Relaxed structures: MgZnO2

Biaxial strain was applied to MgZnO2 in the (001) plane. Positive strain is tensile. Indices refer to the conventional cell of the ordered crystal (Cm). On the hexagonal axes of the simpler crystal in which Mg and Zn aren't told apart, (001) is of the type {10-11}. The atoms and the rest of the lattice relaxed, so that the only stress is the imposed one.

MgZnO2 (Cm), relaxed in LDA (SIESTA):
{"group": "Cm", "cell": {"a": 11.556, "b": 3.255, "c": 5.589, "beta": 118.35}, "sites": [["Mg", "2a", 0.0046, 0, 0.3377], ["Mg", "2a", 0.252, 0, 0.9252], ["O", "2a", 0.0572, 0.5, 0.2225], ["O", "2a", 0.0587, 0, 0.7271], ["O", "2a", 0.3047, 0, 0.6381], ["O", "2a", 0.3115, 0.5, 0.1429], ["Zn", "2a", 0.2516, 0.5, 0.4143], ["Zn", "2a", 0.4991, 0, 0.8316]]}

MgZnO2 (Cm), -1.5% biaxial strain in the (001) plane, relaxed in PBEsol (VASP):
{"group": "Cm", "cell": {"a": 11.535, "b": 3.221, "c": 5.669, "beta": 117.45}, "sites": [["Mg", "2a", 0.0034, 0, 0.339], ["Mg", "2a", 0.2514, 0, 0.9237], ["O", "2a", 0.0572, 0.5, 0.2207], ["O", "2a", 0.0596, 0, 0.723], ["O", "2a", 0.3055, 0, 0.641], ["O", "2a", 0.3115, 0.5, 0.1429], ["Zn", "2a", 0.2513, 0.5, 0.4137], ["Zn", "2a", 0.4996, 0, 0.8353]]}

MgZnO2 (Cm), -1.5% biaxial strain in the (001) plane, relaxed in LDA (SIESTA):
{"group": "Cm", "cell": {"a": 11.384, "b": 3.206, "c": 5.659, "beta": 117.95}, "sites": [["Mg", "2a", 0.0058, 0, 0.3413], ["Mg", "2a", 0.2525, 0, 0.9253], ["O", "2a", 0.0566, 0.5, 0.218], ["O", "2a", 0.058, 0, 0.723], ["O", "2a", 0.3033, 0, 0.6387], ["O", "2a", 0.3113, 0.5, 0.144], ["Zn", "2a", 0.2525, 0.5, 0.4141], ["Zn", "2a", 0.4994, 0, 0.835]]}

MgZnO2 (Cm), -0.75% biaxial strain in the (001) plane, relaxed in PBEsol (VASP):
{"group": "Cm", "cell": {"a": 11.622, "b": 3.246, "c": 5.641, "beta": 117.76}, "sites": [["Mg", "2a", 0.2487, 0.5, 0.0762], ["Mg", "2a", 0.4969, 0.5, 0.6624], ["O", "2a", 0.1884, 0, 0.8575], ["O", "2a", 0.1941, 0.5, 0.3593], ["O", "2a", 0.4401, 0.5, 0.275], ["O", "2a", 0.4427, 0, 0.7774], ["Zn", "2a", 0.0005, 0.5, 0.1664], ["Zn", "2a", 0.2491, 0, 0.5863]]}

MgZnO2 (Cm), -0.75% biaxial strain in the (001) plane, relaxed in LDA (SIESTA):
{"group": "Cm", "cell": {"a": 11.47, "b": 3.23, "c": 5.622, "beta": 118.12}, "sites": [["Mg", "2a", 0.2478, 0.5, 0.0748], ["Mg", "2a", 0.4948, 0.5, 0.6605], ["O", "2a", 0.1886, 0, 0.8566], ["O", "2a", 0.1959, 0.5, 0.3616], ["O", "2a", 0.4416, 0.5, 0.2749], ["O", "2a", 0.4431, 0, 0.7797], ["Zn", "2a", 0.0008, 0.5, 0.1667], ["Zn", "2a", 0.248, 0, 0.5859]]}

MgZnO2 (Cm), +0.75% biaxial strain in the (001) plane, relaxed in PBEsol (VASP):
{"group": "Cm", "cell": {"a": 11.766, "b": 3.295, "c": 5.584, "beta": 118.15}, "sites": [["Mg", "2a", 0.0024, 0, 0.6703], ["Mg", "2a", 0.2511, 0, 0.5783], ["O", "2a", 0.0577, 0.5, 0.8886], ["O", "2a", 0.0602, 0, 0.3915], ["O", "2a", 0.3066, 0, 0.9734], ["O", "2a", 0.3117, 0.5, 0.4819], ["Zn", "2a", 0.2504, 0.5, 0.0873], ["Zn", "2a", 0.4993, 0, 0.1682]]}

MgZnO2 (Cm), +0.75% biaxial strain in the (001) plane, relaxed in LDA (SIESTA):
{"group": "Cm", "cell": {"a": 11.62, "b": 3.279, "c": 5.555, "beta": 118.42}, "sites": [["Mg", "2a", 0.0041, 0, 0.6723], ["Mg", "2a", 0.2517, 0, 0.5783], ["O", "2a", 0.0576, 0.5, 0.8903], ["O", "2a", 0.0589, 0, 0.3887], ["O", "2a", 0.3053, 0, 0.9728], ["O", "2a", 0.3115, 0.5, 0.4808], ["Zn", "2a", 0.2512, 0.5, 0.088], ["Zn", "2a", 0.4991, 0, 0.1682]]}

MgZnO2 (Cm), +1.5% biaxial strain in the (001) plane, relaxed in PBEsol (VASP):
{"group": "Cm", "cell": {"a": 11.727, "b": 3.319, "c": 5.556, "beta": 117.35}, "sites": [["Mg", "2a", 0.0021, 0, 0.6712], ["Mg", "2a", 0.2509, 0, 0.5781], ["O", "2a", 0.058, 0.5, 0.8868], ["O", "2a", 0.0604, 0, 0.3898], ["O", "2a", 0.3069, 0, 0.9745], ["O", "2a", 0.3117, 0.5, 0.4826], ["Zn", "2a", 0.2502, 0.5, 0.0869], ["Zn", "2a", 0.4992, 0, 0.1695]]}

MgZnO2 (Cm), +1.5% biaxial strain in the (001) plane, relaxed in LDA (SIESTA):
{"group": "Cm", "cell": {"a": 11.586, "b": 3.303, "c": 5.521, "beta": 117.61}, "sites": [["Mg", "2a", 0.0036, 0, 0.6732], ["Mg", "2a", 0.2514, 0, 0.5778], ["O", "2a", 0.058, 0.5, 0.8886], ["O", "2a", 0.0591, 0, 0.3871], ["O", "2a", 0.3058, 0, 0.9743], ["O", "2a", 0.3115, 0.5, 0.4816], ["Zn", "2a", 0.2509, 0.5, 0.0873], ["Zn", "2a", 0.499, 0, 0.1696]]}

MgZnO2 (Cm), +1.5% biaxial strain in the (001) plane, other dimensions held, relaxed in PBEsol (VASP):
{"group": "Cm", "cell": {"a": 11.857, "b": 3.319, "c": 5.631, "beta": 118.19}, "sites": [["Mg", "2a", 0.0023, 0, 0.6702], ["Mg", "2a", 0.2509, 0, 0.5783], ["O", "2a", 0.0579, 0.5, 0.889], ["O", "2a", 0.0601, 0, 0.3915], ["O", "2a", 0.3067, 0, 0.9735], ["O", "2a", 0.3115, 0.5, 0.4814], ["Zn", "2a", 0.2505, 0.5, 0.0874], ["Zn", "2a", 0.4994, 0, 0.168]]}

MgZnO2 (Cm), +1.5% biaxial strain in the (001) plane, other dimensions held, relaxed in LDA (SIESTA):
{"group": "Cm", "cell": {"a": 11.705, "b": 3.303, "c": 5.607, "beta": 118.48}, "sites": [["Mg", "2a", 0.004, 0, 0.6722], ["Mg", "2a", 0.2515, 0, 0.5783], ["O", "2a", 0.0578, 0.5, 0.8909], ["O", "2a", 0.0587, 0, 0.3886], ["O", "2a", 0.3054, 0, 0.9729], ["O", "2a", 0.3112, 0.5, 0.4801], ["Zn", "2a", 0.2514, 0.5, 0.0884], ["Zn", "2a", 0.4992, 0, 0.168]]}
